Relaxed structures: W4S5Te3

In W4S5Te3, one W atom in 12 (site 4 of 4) was replaced by Nb, Mo or Ta. All runs used one cell of 36 atoms, in which the atoms and the lattice relaxed.

Nb substituting for W (site 4 of 4) in W4S5Te3 (P3m1), 1 in 12, relaxed in PBE+D3(BJ) (GPAW):
{"group": "P31m", "cell": {"a": 5.674, "c": 25.319}, "sites": [["Nb", "1a", 0, 0, 0.1333], ["S", "1a", 0, 0, 0.3071], ["S", "1a", 0, 0, 0.4283], ["S", "2b", "1/3", "2/3", 0.3071], ["S", "2b", "1/3", "2/3", 0.4283], ["S", "3c", 0, 0.3333, 0.6843], ["S", "3c", 0, 0.3397, 0.0727], ["S", "3c", 0, 0.3404, 0.1938], ["Te", "1a", 0, 0, 0.8035], ["Te", "1a", 0, 0, 0.9562], ["Te", "2b", "1/3", "2/3", 0.8036], ["Te", "2b", "1/3", "2/3", 0.9561], ["Te", "3c", 0, 0.3333, 0.5484], ["W", "1a", 0, 0, 0.6249], ["W", "2b", "1/3", "2/3", 0.1332], ["W", "2b", "1/3", "2/3", 0.6249], ["W", "3c", 0, 0.3332, 0.8798], ["W", "3c", 0, 0.3333, 0.3678]]}

Mo substituting for W (site 4 of 4) in W4S5Te3 (P3m1), 1 in 12, relaxed in PBE+D3(BJ) (GPAW):
{"group": "P31m", "cell": {"a": 5.664, "c": 25.44}, "sites": [["Mo", "1a", 0, 0, 0.1336], ["S", "1a", 0, 0, 0.3084], ["S", "1a", 0, 0, 0.4288], ["S", "2b", "1/3", "2/3", 0.3084], ["S", "2b", "1/3", "2/3", 0.4288], ["S", "3c", 0, 0.3333, 0.6841], ["S", "3c", 0, 0.3345, 0.1938], ["S", "3c", 0, 0.3346, 0.0734], ["Te", "1a", 0, 0, 0.803], ["Te", "1a", 0, 0, 0.9542], ["Te", "2b", "1/3", "2/3", 0.803], ["Te", "2b", "1/3", "2/3", 0.9542], ["Te", "3c", 0, "1/3", 0.5486], ["W", "1a", 0, 0, 0.6249], ["W", "2b", "1/3", "2/3", 0.1336], ["W", "2b", "1/3", "2/3", 0.6249], ["W", "3c", 0, 0.3333, 0.8786], ["W", "3c", 0, 0.3333, 0.3686]]}

Ta substituting for W (site 4 of 4) in W4S5Te3 (P3m1), 1 in 12, relaxed in PBE+D3(BJ) (GPAW):
{"group": "P31m", "cell": {"a": 5.674, "c": 25.342}, "sites": [["S", "1a", 0, 0, 0.3072], ["S", "1a", 0, 0, 0.4283], ["S", "2b", "1/3", "2/3", 0.3072], ["S", "2b", "1/3", "2/3", 0.4283], ["S", "3c", 0, 0.3333, 0.6843], ["S", "3c", 0, 0.3388, 0.0727], ["S", "3c", 0, 0.3395, 0.1939], ["Ta", "1a", 0, 0, 0.1334], ["Te", "1a", 0, 0, 0.8035], ["Te", "1a", 0, 0, 0.9559], ["Te", "2b", "1/3", "2/3", 0.8035], ["Te", "2b", "1/3", "2/3", 0.9558], ["Te", "3c", 0, 0.3333, 0.5485], ["W", "1a", 0, 0, 0.6249], ["W", "2b", "1/3", "2/3", 0.1332], ["W", "2b", "1/3", "2/3", 0.6249], ["W", "3c", 0, 0.3332, 0.8796], ["W", "3c", 0, 0.3333, 0.3678]]}
